Relaxed structures: Cu

The outermost plane of Cu on both faces of a (001) film of Cu was replaced by Al, Sn or Sb. The film has 4 atoms in its cell. They relaxed, at the in-plane lattice that an earlier step gave it.

A (001) film of Cu, about 7 Å thick, relaxed in PBEsol (VASP):
4
Lattice="2.5296 0 0 0 2.5296 0 0 0 18.3525" pbc="T T F"
Cu 1.265 1.265 6.542
Cu 0 0 8.276
Cu 1.265 1.265 10.076
Cu 0 0 11.811

A (001) film of Cu, about 7 Å thick, relaxed in PBE (GPAW):
4
Lattice="2.5296 0 0 0 2.5296 0 0 0 18.3525" pbc="T T F"
Cu 1.265 1.265 6.419
Cu 0 0 8.238
Cu 1.265 1.265 10.114
Cu 0 0 11.934

A (001) film of Cu, about 7 Å thick, relaxed in PBE+D3(BJ) (CP2K):
4
Lattice="2.5296 0 0 0 2.5296 0 0 0 18.3525" pbc="T T F"
Cu 1.265 1.265 6.483
Cu 0 0 8.27
Cu 1.265 1.265 10.082
Cu 0 0 11.87

A (001) film of Cu, about 7 Å thick, with Al for the outermost Cu, relaxed in PBEsol (VASP):
4
Lattice="2.5296 0 0 0 2.5296 0 0 0 18.3035" pbc="T T F"
Al 1.265 1.265 6.318
Cu 0 0 8.237
Cu 1.265 1.265 10.067
Al 0 0 11.986

A (001) film of Cu, about 7 Å thick, with Al for the outermost Cu, relaxed in PBE (GPAW):
4
Lattice="2.5296 0 0 0 2.5296 0 0 0 18.3035" pbc="T T F"
Al 1.265 1.265 6.195
Cu 0 0 8.189
Cu 1.265 1.265 10.114
Al 0 0 12.108

A (001) film of Cu, about 7 Å thick, with Al for the outermost Cu, relaxed in PBE+D3(BJ) (CP2K):
4
Lattice="2.5296 0 0 0 2.5296 0 0 0 18.3035" pbc="T T F"
Al 1.265 1.265 6.247
Cu 0 0 8.2
Cu 1.265 1.265 10.103
Al 0 0 12.056

A (001) film of Cu, about 7 Å thick, with Sn for the outermost Cu, relaxed in PBEsol (VASP):
4
Lattice="2.5296 0 0 0 2.5296 0 0 0 18.3035" pbc="T T F"
Sn 1.265 1.265 5.961
Cu 0 0 8.252
Cu 1.265 1.265 10.051
Sn 0 0 12.342

A (001) film of Cu, about 7 Å thick, with Sn for the outermost Cu, relaxed in PBE (GPAW):
4
Lattice="2.5296 0 0 0 2.5296 0 0 0 18.3035" pbc="T T F"
Sn 1.265 1.265 5.851
Cu 0 0 8.216
Cu 1.265 1.265 10.087
Sn 0 0 12.453

A (001) film of Cu, about 7 Å thick, with Sn for the outermost Cu, relaxed in PBE+D3(BJ) (CP2K):
4
Lattice="2.5296 0 0 0 2.5296 0 0 0 18.3035" pbc="T T F"
Sn 1.265 1.265 5.885
Cu 0 0 8.247
Cu 1.265 1.265 10.057
Sn 0 0 12.418

A (001) film of Cu, about 7 Å thick, with Sb for the outermost Cu, relaxed in PBEsol (VASP):
4
Lattice="2.5296 0 0 0 2.5296 0 0 0 18.3035" pbc="T T F"
Sb 1.265 1.265 5.888
Cu 0 0 8.265
Cu 1.265 1.265 10.039
Sb 0 0 12.416

A (001) film of Cu, about 7 Å thick, with Sb for the outermost Cu, relaxed in PBE (GPAW):
4
Lattice="2.5296 0 0 0 2.5296 0 0 0 18.3035" pbc="T T F"
Sb 1.265 1.265 5.638
Cu 0 0 8.236
Cu 1.265 1.265 10.068
Sb 0 0 12.665

A (001) film of Cu, about 7 Å thick, with Sb for the outermost Cu, relaxed in PBE+D3(BJ) (CP2K):
4
Lattice="2.5296 0 0 0 2.5296 0 0 0 18.3035" pbc="T T F"
Sb 1.265 1.265 5.835
Cu 0 0 8.254
Cu 1.265 1.265 10.05
Sb 0 0 12.469
